Relaxed structures: In4AlPAs4

Biaxial strain was applied to In4AlPAs4 in the (001) plane. Positive strain is tensile. Indices refer to the conventional cell of the ordered crystal (Cm). The atoms and the rest of the lattice relaxed, so that the only stress is the imposed one.

In4AlPAs4 (Cm), relaxed in PBEsol (VASP):
{"group": "Cm", "cell": {"a": 13.979, "b": 4.212, "c": 10.327, "beta": 119.61}, "sites": [["Al", "2a", 0.395, 0, 0.3425], ["As", "2a", 0.0037, 0, 0.9988], ["As", "2a", 0.087, 0.5, 0.3938], ["As", "2a", 0.2034, 0, 0.8074], ["As", "2a", 0.3939, 0, 0.5801], ["In", "2a", 0.1091, 0.5, 0.1544], ["In", "2a", 0.195, 0, 0.5477], ["In", "2a", 0.3051, 0.5, 0.9665], ["In", "2a", 0.4964, 0.5, 0.74], ["P", "2a", 0.3115, 0.5, 0.2189]]}

In4AlPAs4 (Cm), -1% biaxial strain in the (001) plane, relaxed in r2SCAN (VASP):
{"group": "Cm", "cell": {"a": 13.878, "b": 4.177, "c": 10.374, "beta": 118.81}, "sites": [["Al", "2a", 0.3952, 0, 0.3432], ["As", "2a", 0.0039, 0, 0.9981], ["As", "2a", 0.0868, 0.5, 0.3938], ["As", "2a", 0.2035, 0, 0.8068], ["As", "2a", 0.3943, 0, 0.5794], ["In", "2a", 0.1086, 0.5, 0.1547], ["In", "2a", 0.195, 0, 0.5482], ["In", "2a", 0.3048, 0.5, 0.9667], ["In", "2a", 0.4962, 0.5, 0.7402], ["P", "2a", 0.3117, 0.5, 0.2189]]}

In4AlPAs4 (Cm), -1% biaxial strain in the (001) plane, relaxed in PBEsol (VASP):
{"group": "Cm", "cell": {"a": 13.839, "b": 4.17, "c": 10.344, "beta": 118.84}, "sites": [["Al", "2a", 0.3948, 0, 0.3425], ["As", "2a", 0.0039, 0, 0.9982], ["As", "2a", 0.0873, 0.5, 0.3939], ["As", "2a", 0.2036, 0, 0.807], ["As", "2a", 0.3944, 0, 0.5799], ["In", "2a", 0.1087, 0.5, 0.1546], ["In", "2a", 0.195, 0, 0.5483], ["In", "2a", 0.3047, 0.5, 0.9669], ["In", "2a", 0.4962, 0.5, 0.7403], ["P", "2a", 0.3114, 0.5, 0.2184]]}

In4AlPAs4 (Cm), +1% biaxial strain in the (001) plane, relaxed in r2SCAN (VASP):
{"group": "Cm", "cell": {"a": 14.158, "b": 4.261, "c": 10.347, "beta": 120.33}, "sites": [["Al", "2a", 0.3956, 0, 0.3433], ["As", "2a", 0.0036, 0, 0.9991], ["As", "2a", 0.0862, 0.5, 0.3937], ["As", "2a", 0.2031, 0, 0.8074], ["As", "2a", 0.3935, 0, 0.5799], ["In", "2a", 0.1093, 0.5, 0.1543], ["In", "2a", 0.1948, 0, 0.547], ["In", "2a", 0.3055, 0.5, 0.966], ["In", "2a", 0.4966, 0.5, 0.7397], ["P", "2a", 0.3117, 0.5, 0.2196]]}

In4AlPAs4 (Cm), +1% biaxial strain in the (001) plane, relaxed in PBEsol (VASP):
{"group": "Cm", "cell": {"a": 14.119, "b": 4.254, "c": 10.313, "beta": 120.4}, "sites": [["Al", "2a", 0.3952, 0, 0.3425], ["As", "2a", 0.0036, 0, 0.9993], ["As", "2a", 0.0867, 0.5, 0.3936], ["As", "2a", 0.2031, 0, 0.8077], ["As", "2a", 0.3934, 0, 0.5803], ["In", "2a", 0.1096, 0.5, 0.1542], ["In", "2a", 0.1949, 0, 0.5472], ["In", "2a", 0.3055, 0.5, 0.9662], ["In", "2a", 0.4965, 0.5, 0.7397], ["P", "2a", 0.3115, 0.5, 0.2193]]}

In4AlPAs4 (Cm), +2% biaxial strain in the (001) plane, relaxed in r2SCAN (VASP):
{"group": "Cm", "cell": {"a": 14.299, "b": 4.303, "c": 10.338, "beta": 121.09}, "sites": [["Al", "2a", 0.3957, 0, 0.3433], ["As", "2a", 0.0036, 0, 0.9995], ["As", "2a", 0.086, 0.5, 0.3936], ["As", "2a", 0.203, 0, 0.8077], ["As", "2a", 0.3931, 0, 0.5801], ["In", "2a", 0.1096, 0.5, 0.1541], ["In", "2a", 0.1947, 0, 0.5465], ["In", "2a", 0.3058, 0.5, 0.9658], ["In", "2a", 0.4968, 0.5, 0.7394], ["P", "2a", 0.3118, 0.5, 0.2199]]}

In4AlPAs4 (Cm), +2% biaxial strain in the (001) plane, relaxed in PBEsol (VASP):
{"group": "Cm", "cell": {"a": 14.259, "b": 4.297, "c": 10.301, "beta": 121.2}, "sites": [["Al", "2a", 0.3954, 0, 0.3424], ["As", "2a", 0.0036, 0, 0.9998], ["As", "2a", 0.0864, 0.5, 0.3935], ["As", "2a", 0.203, 0, 0.808], ["As", "2a", 0.393, 0, 0.5805], ["In", "2a", 0.1099, 0.5, 0.154], ["In", "2a", 0.1947, 0, 0.5466], ["In", "2a", 0.3058, 0.5, 0.966], ["In", "2a", 0.4966, 0.5, 0.7394], ["P", "2a", 0.3116, 0.5, 0.2197]]}

In4AlPAs4 (Cm), +2% biaxial strain in the (001) plane, other dimensions held, relaxed in r2SCAN (VASP):
{"group": "Cm", "cell": {"a": 14.298, "b": 4.303, "c": 10.41, "beta": 120.05}, "sites": [["Al", "2a", 0.3958, 0, 0.3436], ["As", "2a", 0.0037, 0, 0.9995], ["As", "2a", 0.0864, 0.5, 0.3941], ["As", "2a", 0.203, 0, 0.8074], ["As", "2a", 0.3937, 0, 0.5806], ["In", "2a", 0.1091, 0.5, 0.1539], ["In", "2a", 0.1948, 0, 0.5466], ["In", "2a", 0.3053, 0.5, 0.9653], ["In", "2a", 0.4968, 0.5, 0.7398], ["P", "2a", 0.3114, 0.5, 0.2192]]}

In4AlPAs4 (Cm), +2% biaxial strain in the (001) plane, other dimensions held, relaxed in PBEsol (VASP):
{"group": "Cm", "cell": {"a": 14.258, "b": 4.297, "c": 10.377, "beta": 120.1}, "sites": [["Al", "2a", 0.3954, 0, 0.3427], ["As", "2a", 0.0037, 0, 0.9998], ["As", "2a", 0.0869, 0.5, 0.3941], ["As", "2a", 0.203, 0, 0.8076], ["As", "2a", 0.3937, 0, 0.581], ["In", "2a", 0.1094, 0.5, 0.1539], ["In", "2a", 0.1948, 0, 0.5468], ["In", "2a", 0.3053, 0.5, 0.9655], ["In", "2a", 0.4967, 0.5, 0.7398], ["P", "2a", 0.3112, 0.5, 0.2189]]}
